Relaxed structures: BaZrO3

The amount of N in BaZrO3 was varied, by putting it in place of one O atom in cells of 35, 20 and 10 atoms. In each cell the atoms and the lattice relaxed.

N substituting for O in BaZrO3 (Pm-3m), 4.76% N, spin-polarized, relaxed in PBEsol (Quantum ESPRESSO):
35
Lattice="-4.1912 4.2138 4.1782 0.0001 -8.42 4.1706 8.3835 4.2115 0.0033" pbc="T T T"
O 4.239 -2.099 2.101
O 2.104 -0.114 2.064
Zr 0 -0.048 2.08
Zr 4.185 -0.005 2.082
O 6.28 0.035 2.082
N 0 2.107 2.081
O 4.101 2.1 2.064
O 6.274 4.093 2.082
Zr 4.192 4.213 2.083
O -0.001 -2.152 2.156
Ba 2.093 -6.306 4.174
O 0 -4.328 4.18
O 4.19 -4.204 4.162
O 8.367 -4.179 4.178
Ba 2.115 -2.101 4.167
Ba 6.281 -2.107 4.171
O 4.192 0.003 4.168
O 0.001 0.122 4.152
Ba -2.093 2.1 4.159
Ba 2.103 2.112 4.165
Ba 6.269 2.107 4.169
O 0.017 4.185 4.158
O 4.194 4.209 4.174
Ba 2.096 6.32 4.172
O 0.001 -2.054 6.177
O 4.145 2.104 6.235
Zr 0.001 -4.158 6.253
O -2.103 -4.093 6.269
O 2.11 -4.088 6.254
O 4.283 -2.095 6.272
O -2.095 0.004 6.255
Zr 0.005 0.023 6.255
O 2.104 -0.03 6.254
Zr 4.199 0.011 6.254
Zr 4.188 4.196 6.259

N substituting for O in BaZrO3 (Pm-3m), 8.33% N, spin-polarized, relaxed in PBEsol (Quantum ESPRESSO):
{"group": "I4/mmm", "cell": {"a": 8.377, "c": 8.426}, "sites": [["Ba", "8h", 0.2496, 0.2496, 0], ["N", "2a", 0, 0, 0], ["O", "2b", 0, 0, 0.5], ["O", "4c", 0, 0.5, 0], ["O", "16n", 0, 0.2505, 0.2526], ["Zr", "4d", 0, 0.5, 0.25], ["Zr", "4e", 0, 0, 0.2521]]}

N substituting for O in BaZrO3 (Pm-3m), 16.7% N, spin-polarized, relaxed in PBEsol (Quantum ESPRESSO):
{"group": "I4/mmm", "cell": {"a": 5.911, "c": 8.561}, "sites": [["Ba", "4c", 0, 0.5, 0], ["N", "2a", 0, 0, 0], ["O", "2b", 0, 0, 0.5], ["O", "8f", 0.25, 0.25, 0.25], ["Zr", "4e", 0, 0, 0.2538]]}
